Relaxed structures: WRu3O8

In WRu3O8, every Ru atom was replaced by Mo, Hf or Ir. Each began in the structure of WRu3O8, and the atoms and the lattice relaxed within its symmetry.

WRu3O8 (P2/m), relaxed in LDA (SIESTA):
{"group": "P2/m", "cell": {"a": 4.528, "b": 3.022, "c": 9.091, "beta": 90.55}, "sites": [["O", "2m", 0.2919, 0, 0.5987], ["O", "2m", 0.3098, 0, 0.0968], ["O", "2n", 0.1892, 0.5, 0.8534], ["O", "2n", 0.2112, 0.5, 0.3472], ["Ru", "1e", 0.5, 0.5, 0], ["Ru", "2m", 0.0046, 0, 0.2383], ["W", "1h", 0.5, 0.5, 0.5]]}

WMo3O8 (P2/m), relaxed in r2SCAN (VASP):
{"group": "P2/m", "cell": {"a": 4.936, "b": 2.712, "c": 9.863, "beta": 90.12}, "sites": [["Mo", "1e", 0.5, 0.5, 0], ["Mo", "2m", 0.0025, 0, 0.2475], ["O", "2m", 0.2824, 0, 0.1096], ["O", "2m", 0.2836, 0, 0.608], ["O", "2n", 0.2182, 0.5, 0.8594], ["O", "2n", 0.2206, 0.5, 0.3606], ["W", "1h", 0.5, 0.5, 0.5]]}

WMo3O8 (P2/m), relaxed in LDA (SIESTA):
{"group": "P2/m", "cell": {"a": 4.89, "b": 2.68, "c": 9.774, "beta": 90.09}, "sites": [["Mo", "1e", 0.5, 0.5, 0], ["Mo", "2m", 0.0018, 0, 0.2482], ["O", "2m", 0.283, 0, 0.1093], ["O", "2m", 0.2834, 0, 0.608], ["O", "2n", 0.2176, 0.5, 0.8591], ["O", "2n", 0.2198, 0.5, 0.3601], ["W", "1h", 0.5, 0.5, 0.5]]}

WHf3O8 (P2/m), relaxed in PBEsol (VASP):
{"group": "P2/m", "cell": {"a": 4.832, "b": 3.131, "c": 9.599, "beta": 90.59}, "sites": [["Hf", "1e", 0.5, 0.5, 0], ["Hf", "2m", 0.0024, 0, 0.252], ["O", "2m", 0.3043, 0, 0.5976], ["O", "2m", 0.3069, 0, 0.0997], ["O", "2n", 0.1916, 0.5, 0.8468], ["O", "2n", 0.2013, 0.5, 0.3542], ["W", "1h", 0.5, 0.5, 0.5]]}

WHf3O8 (P2/m), relaxed in LDA (SIESTA):
{"group": "P2/m", "cell": {"a": 4.793, "b": 3.114, "c": 9.508, "beta": 90.54}, "sites": [["Hf", "1e", 0.5, 0.5, 0], ["Hf", "2m", 0.002, 0, 0.252], ["O", "2m", 0.3062, 0, 0.5977], ["O", "2m", 0.3073, 0, 0.1001], ["O", "2n", 0.1914, 0.5, 0.847], ["O", "2n", 0.2001, 0.5, 0.3548], ["W", "1h", 0.5, 0.5, 0.5]]}

WIr3O8 (P2/m), relaxed in r2SCAN (VASP) (doubtful):
{"group": "P2/m", "cell": {"a": 4.583, "b": 3.115, "c": 9.223, "beta": 90.8}, "sites": [["Ir", "1e", 0.5, 0.5, 0], ["Ir", "2m", 0.0038, 0, 0.2438], ["O", "2m", 0.2977, 0, 0.5965], ["O", "2m", 0.3108, 0, 0.0958], ["O", "2n", 0.1937, 0.5, 0.8489], ["O", "2n", 0.2092, 0.5, 0.3482], ["W", "1h", 0.5, 0.5, 0.5]]}

WIr3O8 (P2/m), relaxed in PBEsol (VASP):
{"group": "P2/m", "cell": {"a": 4.568, "b": 3.097, "c": 9.181, "beta": 90.8}, "sites": [["Ir", "1e", 0.5, 0.5, 0], ["Ir", "2m", 0.0035, 0, 0.2439], ["O", "2m", 0.2961, 0, 0.5985], ["O", "2m", 0.3111, 0, 0.0962], ["O", "2n", 0.1927, 0.5, 0.8496], ["O", "2n", 0.2058, 0.5, 0.3469], ["W", "1h", 0.5, 0.5, 0.5]]}

WIr3O8 (P2/m), relaxed in LDA (SIESTA):
{"group": "P2/m", "cell": {"a": 4.497, "b": 3.082, "c": 9.08, "beta": 90.72}, "sites": [["Ir", "1e", 0.5, 0.5, 0], ["Ir", "2m", 0.0031, 0, 0.2437], ["O", "2m", 0.2947, 0, 0.5983], ["O", "2m", 0.3106, 0, 0.0954], ["O", "2n", 0.1928, 0.5, 0.8495], ["O", "2n", 0.2047, 0.5, 0.345], ["W", "1h", 0.5, 0.5, 0.5]]}

WHf3O8 (P2/m), held on the lattice of WRu3O8, relaxed in r2SCAN (VASP):
{"group": "P2/m", "cell": {"a": 4.583, "b": 3.055, "c": 9.207, "beta": 90.53}, "sites": [["Hf", "1e", 0.5, 0.5, 0], ["Hf", "2m", 0.0008, 0, 0.2512], ["O", "2m", 0.2563, 0, 0.5732], ["O", "2m", 0.2604, 0, 0.0767], ["O", "2n", 0.2369, 0.5, 0.8253], ["O", "2n", 0.2447, 0.5, 0.3303], ["W", "1h", 0.5, 0.5, 0.5]]}

WHf3O8 (P2/m), held on the lattice of WRu3O8, relaxed in PBEsol (VASP):
{"group": "P2/m", "cell": {"a": 4.573, "b": 3.029, "c": 9.168, "beta": 90.55}, "sites": [["Hf", "1e", 0.5, 0.5, 0], ["Hf", "2m", 0.0011, 0, 0.2503], ["O", "2m", 0.2516, 0, 0.572], ["O", "2m", 0.2539, 0, 0.0731], ["O", "2n", 0.2438, 0.5, 0.8221], ["O", "2n", 0.2501, 0.5, 0.3281], ["W", "1h", 0.5, 0.5, 0.5]]}

WHf3O8 (P2/m), held on the lattice of WRu3O8, relaxed in LDA (SIESTA):
{"group": "P2/m", "cell": {"a": 4.528, "b": 3.022, "c": 9.09, "beta": 90.55}, "sites": [["Hf", "1e", 0.5, 0.5, 0], ["Hf", "2m", 0.0008, 0, 0.2502], ["O", "2m", 0.2498, 0, 0.5698], ["O", "2m", 0.2506, 0, 0.0708], ["O", "2n", 0.247, 0.5, 0.82], ["O", "2n", 0.2534, 0.5, 0.3259], ["W", "1h", 0.5, 0.5, 0.5]]}
